Relaxed structures: YSc2AlN4

In YSc2AlN4, every Y atom was replaced by Ga, La or Bi. Each began in the structure of YSc2AlN4, and the atoms and the lattice relaxed within its symmetry.

YSc2AlN4 (Pmmm), relaxed in r2SCAN+SOC:
{"group": "Pmmm", "cell": {"a": 3.146, "b": 4.621, "c": 6.328}, "sites": [["Al", "1h", 0.5, 0.5, 0.5], ["N", "1b", 0.5, 0, 0], ["N", "1d", 0.5, 0, 0.5], ["N", "2r", 0, 0.5, 0.2797], ["Sc", "2q", 0, 0, 0.2617], ["Y", "1f", 0.5, 0.5, 0]]}

YSc2AlN4 (Pmmm), relaxed in PBE0:
{"group": "Pmmm", "cell": {"a": 3.14, "b": 4.608, "c": 6.31}, "sites": [["Al", "1h", 0.5, 0.5, 0.5], ["N", "1b", 0.5, 0, 0], ["N", "1d", 0.5, 0, 0.5], ["N", "2r", 0, 0.5, 0.279], ["Sc", "2q", 0, 0, 0.2617], ["Y", "1f", 0.5, 0.5, 0]]}

GaSc2AlN4 (Pmmm), unstable to distortion according to a learned potential, relaxed in r2SCAN:
{"group": "Pmmm", "cell": {"a": 3.07, "b": 4.35, "c": 6.147}, "sites": [["Al", "1h", 0.5, 0.5, 0.5], ["Ga", "1f", 0.5, 0.5, 0], ["N", "1b", 0.5, 0, 0], ["N", "1d", 0.5, 0, 0.5], ["N", "2r", 0, 0.5, 0.2611], ["Sc", "2q", 0, 0, 0.2514]]}

GaSc2AlN4 (Pmmm), unstable to distortion according to a learned potential, relaxed in r2SCAN+SOC:
{"group": "Pmmm", "cell": {"a": 3.07, "b": 4.35, "c": 6.147}, "sites": [["Al", "1h", 0.5, 0.5, 0.5], ["Ga", "1f", 0.5, 0.5, 0], ["N", "1b", 0.5, 0, 0], ["N", "1d", 0.5, 0, 0.5], ["N", "2r", 0, 0.5, 0.2611], ["Sc", "2q", 0, 0, 0.2514]]}

GaSc2AlN4 (Pmmm), unstable to distortion according to a learned potential, relaxed in HSE06:
{"group": "Pmmm", "cell": {"a": 3.064, "b": 4.337, "c": 6.134}, "sites": [["Al", "1h", 0.5, 0.5, 0.5], ["Ga", "1f", 0.5, 0.5, 0], ["N", "1b", 0.5, 0, 0], ["N", "1d", 0.5, 0, 0.5], ["N", "2r", 0, 0.5, 0.2603], ["Sc", "2q", 0, 0, 0.2515]]}

LaSc2AlN4 (Pmmm), unstable to distortion according to a learned potential, relaxed in PBEsol:
{"group": "Pmmm", "cell": {"a": 3.15, "b": 4.818, "c": 6.466}, "sites": [["Al", "1h", 0.5, 0.5, 0.5], ["La", "1f", 0.5, 0.5, 0], ["N", "1b", 0.5, 0, 0], ["N", "1d", 0.5, 0, 0.5], ["N", "2r", 0, 0.5, 0.2936], ["Sc", "2q", 0, 0, 0.2672]]}

LaSc2AlN4 (Pmmm), unstable to distortion according to a learned potential, relaxed in r2SCAN+SOC:
{"group": "Pmmm", "cell": {"a": 3.161, "b": 4.847, "c": 6.523}, "sites": [["Al", "1h", 0.5, 0.5, 0.5], ["La", "1f", 0.5, 0.5, 0], ["N", "1b", 0.5, 0, 0], ["N", "1d", 0.5, 0, 0.5], ["N", "2r", 0, 0.5, 0.2947], ["Sc", "2q", 0, 0, 0.2684]]}

LaSc2AlN4 (Pmmm), unstable to distortion according to a learned potential, relaxed in HSE06:
{"group": "Pmmm", "cell": {"a": 3.158, "b": 4.838, "c": 6.495}, "sites": [["Al", "1h", 0.5, 0.5, 0.5], ["La", "1f", 0.5, 0.5, 0], ["N", "1b", 0.5, 0, 0], ["N", "1d", 0.5, 0, 0.5], ["N", "2r", 0, 0.5, 0.2935], ["Sc", "2q", 0, 0, 0.2682]]}

BiSc2AlN4 (Pmmm), unstable to distortion according to a learned potential, relaxed in PBEsol:
{"group": "Pmmm", "cell": {"a": 3.14, "b": 4.682, "c": 6.462}, "sites": [["Al", "1h", 0.5, 0.5, 0.5], ["Bi", "1f", 0.5, 0.5, 0], ["N", "1b", 0.5, 0, 0], ["N", "1d", 0.5, 0, 0.5], ["N", "2r", 0, 0.5, 0.2969], ["Sc", "2q", 0, 0, 0.2649]]}

BiSc2AlN4 (Pmmm), unstable to distortion according to a learned potential, relaxed in r2SCAN+SOC:
{"group": "Pmmm", "cell": {"a": 3.147, "b": 4.703, "c": 6.51}, "sites": [["Al", "1h", 0.5, 0.5, 0.5], ["Bi", "1f", 0.5, 0.5, 0], ["N", "1b", 0.5, 0, 0], ["N", "1d", 0.5, 0, 0.5], ["N", "2r", 0, 0.5, 0.2993], ["Sc", "2q", 0, 0, 0.2656]]}

BiSc2AlN4 (Pmmm), unstable to distortion according to a learned potential, relaxed in PBE0:
{"group": "Pmmm", "cell": {"a": 3.143, "b": 4.714, "c": 6.471}, "sites": [["Al", "1h", 0.5, 0.5, 0.5], ["Bi", "1f", 0.5, 0.5, 0], ["N", "1b", 0.5, 0, 0], ["N", "1d", 0.5, 0, 0.5], ["N", "2r", 0, 0.5, 0.2959], ["Sc", "2q", 0, 0, 0.265]]}

BiSc2AlN4 (Pmmm), unstable to distortion according to a learned potential, relaxed in HSE06:
{"group": "Pmmm", "cell": {"a": 3.145, "b": 4.7, "c": 6.47}, "sites": [["Al", "1h", 0.5, 0.5, 0.5], ["Bi", "1f", 0.5, 0.5, 0], ["N", "1b", 0.5, 0, 0], ["N", "1d", 0.5, 0, 0.5], ["N", "2r", 0, 0.5, 0.2957], ["Sc", "2q", 0, 0, 0.2652]]}

LaSc2AlN4 (Pmmm), held on the lattice of YSc2AlN4, relaxed in r2SCAN:
{"group": "Pmmm", "cell": {"a": 3.146, "b": 4.62, "c": 6.328}, "sites": [["Al", "1h", 0.5, 0.5, 0.5], ["La", "1f", 0.5, 0.5, 0], ["N", "1b", 0.5, 0, 0], ["N", "1d", 0.5, 0, 0.5], ["N", "2r", 0, 0.5, 0.2949], ["Sc", "2q", 0, 0, 0.268]]}

LaSc2AlN4 (Pmmm), held on the lattice of YSc2AlN4, relaxed in PBEsol:
{"group": "Pmmm", "cell": {"a": 3.135, "b": 4.592, "c": 6.289}, "sites": [["Al", "1h", 0.5, 0.5, 0.5], ["La", "1f", 0.5, 0.5, 0], ["N", "1b", 0.5, 0, 0], ["N", "1d", 0.5, 0, 0.5], ["N", "2r", 0, 0.5, 0.2938], ["Sc", "2q", 0, 0, 0.2675]]}

LaSc2AlN4 (Pmmm), held on the lattice of YSc2AlN4, relaxed in r2SCAN+SOC:
{"group": "Pmmm", "cell": {"a": 3.146, "b": 4.62, "c": 6.328}, "sites": [["Al", "1h", 0.5, 0.5, 0.5], ["La", "1f", 0.5, 0.5, 0], ["N", "1b", 0.5, 0, 0], ["N", "1d", 0.5, 0, 0.5], ["N", "2r", 0, 0.5, 0.2948], ["Sc", "2q", 0, 0, 0.268]]}

LaSc2AlN4 (Pmmm), held on the lattice of YSc2AlN4, relaxed in HSE06:
{"group": "Pmmm", "cell": {"a": 3.141, "b": 4.607, "c": 6.311}, "sites": [["Al", "1h", 0.5, 0.5, 0.5], ["La", "1f", 0.5, 0.5, 0], ["N", "1b", 0.5, 0, 0], ["N", "1d", 0.5, 0, 0.5], ["N", "2r", 0, 0.5, 0.2936], ["Sc", "2q", 0, 0, 0.2678]]}
